Relaxed structures: K2Na2SeTe

In K2Na2SeTe, one Na atom in 8 was replaced by Rb or Ag. All runs used one cell of 24 atoms, in which the atoms and the lattice relaxed.

K2Na2SeTe (P4mm), relaxed in HSE06 (our DFT code):
{"group": "P4mm", "cell": {"a": 4.897, "c": 8.035}, "sites": [["K", "1a", 0, 0, 0.9985], ["K", "1b", 0.5, 0.5, 0.7032], ["Na", "2c", 0, 0.5, 0.3294], ["Se", "1b", 0.5, 0.5, 0.1225], ["Te", "1a", 0, 0, 0.5658]]}

K2Na2SeTe (P4mm), relaxed in BEEF-vdW (VASP):
{"group": "P4mm", "cell": {"a": 4.961, "c": 8.12}, "sites": [["K", "1a", 0, 0, 0.9985], ["K", "1b", 0.5, 0.5, 0.7037], ["Na", "2c", 0, 0.5, 0.3293], ["Se", "1b", 0.5, 0.5, 0.1229], ["Te", "1a", 0, 0, 0.5651]]}

K2Na2SeTe (P4mm), relaxed in r2SCAN+D4+SOC (our DFT code):
{"group": "P4mm", "cell": {"a": 4.871, "c": 7.982}, "sites": [["K", "1a", 0, 0, 0.7034], ["K", "1b", 0.5, 0.5, 0.9995], ["Na", "2c", 0, 0.5, 0.329], ["Se", "1a", 0, 0, 0.1218], ["Te", "1b", 0.5, 0.5, 0.5661]]}

Rb substituting for Na in K2Na2SeTe (P4mm), 1 in 8, relaxed in HSE06 (our DFT code):
{"group": "Imm2", "cell": {"a": 9.923, "b": 9.983, "c": 16.287}, "sites": [["K", "4c", 0.232, 0.5, 0.7446], ["K", "4c", 0.2356, 0.5, 0.2495], ["K", "4d", 0, 0.2427, 0.6041], ["K", "4d", 0, 0.2495, 0.1026], ["Na", "2a", 0, 0, 0.9128], ["Na", "2b", 0, 0.5, 0.4174], ["Na", "2b", 0, 0.5, 0.9182], ["Na", "8e", 0.2469, 0.2466, 0.9153], ["Rb", "2a", 0, 0, 0.4071], ["Se", "4d", 0, 0.2544, 0.8128], ["Se", "4d", 0, 0.272, 0.3059], ["Te", "4c", 0.2384, 0.5, 0.0384], ["Te", "4c", 0.2499, 0.5, 0.5324]]}

Rb substituting for Na in K2Na2SeTe (P4mm), 1 in 8, relaxed in PBEsol (our DFT code):
{"group": "Imm2", "cell": {"a": 9.791, "b": 9.843, "c": 16.212}, "sites": [["K", "4c", 0.2353, 0, 0.2446], ["K", "4c", 0.2378, 0, 0.7493], ["K", "4d", 0, 0.2506, 0.6028], ["K", "4d", 0, 0.2562, 0.1043], ["Na", "2a", 0, 0, 0.4173], ["Na", "2a", 0, 0, 0.9171], ["Na", "2b", 0, 0.5, 0.413], ["Na", "8e", 0.2471, 0.253, 0.4153], ["Rb", "2b", 0, 0.5, 0.9085], ["Se", "4d", 0, 0.2293, 0.8046], ["Se", "4d", 0, 0.2462, 0.3113], ["Te", "4c", 0.2383, 0, 0.5396], ["Te", "4c", 0.2497, 0, 0.0337]]}

Rb substituting for Na in K2Na2SeTe (P4mm), 1 in 8, relaxed in r2SCAN (our DFT code):
{"group": "Imm2", "cell": {"a": 9.897, "b": 9.96, "c": 16.24}, "sites": [["K", "4c", 0.2352, 0.5, 0.7454], ["K", "4c", 0.2384, 0.5, 0.2501], ["K", "4d", 0, 0.2438, 0.6041], ["K", "4d", 0, 0.2497, 0.1023], ["Na", "2a", 0, 0, 0.9131], ["Na", "2b", 0, 0.5, 0.4167], ["Na", "2b", 0, 0.5, 0.9176], ["Na", "8e", 0.2472, 0.2468, 0.9152], ["Rb", "2a", 0, 0, 0.4071], ["Se", "4d", 0, 0.2538, 0.8128], ["Se", "4d", 0, 0.272, 0.3054], ["Te", "4c", 0.2381, 0.5, 0.0385], ["Te", "4c", 0.2497, 0.5, 0.5324]]}

Rb substituting for Na in K2Na2SeTe (P4mm), 1 in 8, relaxed in BEEF-vdW (VASP):
{"group": "Imm2", "cell": {"a": 10.035, "b": 10.085, "c": 16.488}, "sites": [["K", "4c", 0.2372, 0.5, 0.7446], ["K", "4c", 0.2396, 0.5, 0.2498], ["K", "4d", 0, 0.2444, 0.6042], ["K", "4d", 0, 0.2493, 0.1026], ["Na", "2a", 0, 0, 0.9127], ["Na", "2b", 0, 0.5, 0.4165], ["Na", "2b", 0, 0.5, 0.9169], ["Na", "8e", 0.2466, 0.2475, 0.9159], ["Rb", "2a", 0, 0, 0.4086], ["Se", "4d", 0, 0.2533, 0.8127], ["Se", "4d", 0, 0.2705, 0.3056], ["Te", "4c", 0.2376, 0.5, 0.0384], ["Te", "4c", 0.2496, 0.5, 0.5318]]}

Rb substituting for Na in K2Na2SeTe (P4mm), 1 in 8, relaxed in r2SCAN+D4+SOC (our DFT code):
{"group": "Imm2", "cell": {"a": 9.854, "b": 9.916, "c": 16.202}, "sites": [["K", "4c", 0.2367, 0.5, 0.7455], ["K", "4c", 0.2396, 0.5, 0.2502], ["K", "4d", 0, 0.2442, 0.6043], ["K", "4d", 0, 0.2495, 0.1023], ["Na", "2a", 0, 0, 0.9132], ["Na", "2b", 0, 0.5, 0.4165], ["Na", "2b", 0, 0.5, 0.9172], ["Na", "8e", 0.2473, 0.247, 0.9152], ["Rb", "2a", 0, 0, 0.4076], ["Se", "4d", 0, 0.2535, 0.8125], ["Se", "4d", 0, 0.2716, 0.3049], ["Te", "4c", 0.2379, 0.5, 0.0389], ["Te", "4c", 0.2495, 0.5, 0.5326]]}

Ag substituting for Na in K2Na2SeTe (P4mm), 1 in 8, relaxed in HSE06 (our DFT code):
{"group": "Imm2", "cell": {"a": 9.728, "b": 9.754, "c": 15.972}, "sites": [["Ag", "2b", 0, 0.5, 0.4208], ["K", "4c", 0.242, 0.5, 0.7492], ["K", "4c", 0.2422, 0.5, 0.2521], ["K", "4d", 0, 0.2478, 0.6002], ["K", "4d", 0, 0.2514, 0.1003], ["Na", "2a", 0, 0, 0.4134], ["Na", "2a", 0, 0, 0.9131], ["Na", "2b", 0, 0.5, 0.9156], ["Na", "8e", 0.2467, 0.2521, 0.4142], ["Se", "4d", 0, 0.2512, 0.8113], ["Se", "4d", 0, 0.2568, 0.3121], ["Te", "4c", 0.2436, 0.5, 0.5307], ["Te", "4c", 0.2498, 0, 0.5329]]}

Ag substituting for Na in K2Na2SeTe (P4mm), 1 in 8, relaxed in PBEsol (our DFT code):
{"group": "Imm2", "cell": {"a": 9.608, "b": 9.629, "c": 15.857}, "sites": [["Ag", "2b", 0, 0.5, 0.9202], ["K", "4c", 0.2407, 0.5, 0.2487], ["K", "4c", 0.2425, 0.5, 0.7524], ["K", "4d", 0, 0.2476, 0.0999], ["K", "4d", 0, 0.2514, 0.6008], ["Na", "2a", 0, 0, 0.4136], ["Na", "2a", 0, 0, 0.913], ["Na", "2b", 0, 0.5, 0.4158], ["Na", "8e", 0.2465, 0.2524, 0.9143], ["Se", "4d", 0, 0.2512, 0.3099], ["Se", "4d", 0, 0.26, 0.8117], ["Te", "4c", 0.2412, 0.5, 0.0313], ["Te", "4c", 0.2498, 0, 0.0342]]}

Ag substituting for Na in K2Na2SeTe (P4mm), 1 in 8, relaxed in r2SCAN (our DFT code):
{"group": "Imm2", "cell": {"a": 9.707, "b": 9.735, "c": 15.905}, "sites": [["Ag", "2a", 0, 0, 0.4208], ["K", "4c", 0.2419, 0, 0.2528], ["K", "4c", 0.243, 0, 0.7498], ["K", "4d", 0, 0.2487, 0.1001], ["K", "4d", 0, 0.2518, 0.6002], ["Na", "2a", 0, 0, 0.9153], ["Na", "2b", 0, 0.5, 0.4134], ["Na", "2b", 0, 0.5, 0.9128], ["Na", "8e", 0.2464, 0.2476, 0.4141], ["Se", "4d", 0, 0.2435, 0.3117], ["Se", "4d", 0, 0.249, 0.8113], ["Te", "4c", 0.2436, 0, 0.5308], ["Te", "4c", 0.2497, 0.5, 0.5328]]}

Ag substituting for Na in K2Na2SeTe (P4mm), 1 in 8, relaxed in BEEF-vdW (VASP):
{"group": "Imm2", "cell": {"a": 9.842, "b": 9.89, "c": 16.186}, "sites": [["Ag", "2a", 0, 0, 0.4239], ["K", "4c", 0.2415, 0, 0.2521], ["K", "4c", 0.2447, 0, 0.7493], ["K", "4d", 0, 0.2482, 0.0998], ["K", "4d", 0, 0.2521, 0.6016], ["Na", "2a", 0, 0, 0.9156], ["Na", "2b", 0, 0.5, 0.4137], ["Na", "2b", 0, 0.5, 0.9132], ["Na", "8e", 0.2455, 0.2483, 0.4136], ["Se", "4d", 0, 0.2475, 0.3102], ["Se", "4d", 0, 0.2494, 0.812], ["Te", "4c", 0.2455, 0, 0.5309], ["Te", "4c", 0.2493, 0.5, 0.5325]]}

Ag substituting for Na in K2Na2SeTe (P4mm), 1 in 8, relaxed in r2SCAN+D4+SOC (our DFT code):
{"group": "Imm2", "cell": {"a": 9.667, "b": 9.694, "c": 15.86}, "sites": [["Ag", "2a", 0, 0, 0.4205], ["K", "4c", 0.2424, 0, 0.2526], ["K", "4c", 0.2434, 0, 0.7499], ["K", "4d", 0, 0.2487, 0.1002], ["K", "4d", 0, 0.2517, 0.6004], ["Na", "2a", 0, 0, 0.9152], ["Na", "2b", 0, 0.5, 0.4133], ["Na", "2b", 0, 0.5, 0.9129], ["Na", "8e", 0.2463, 0.2475, 0.414], ["Se", "4d", 0, 0.2436, 0.3114], ["Se", "4d", 0, 0.2492, 0.811], ["Te", "4c", 0.2438, 0, 0.5312], ["Te", "4c", 0.2496, 0.5, 0.533]]}
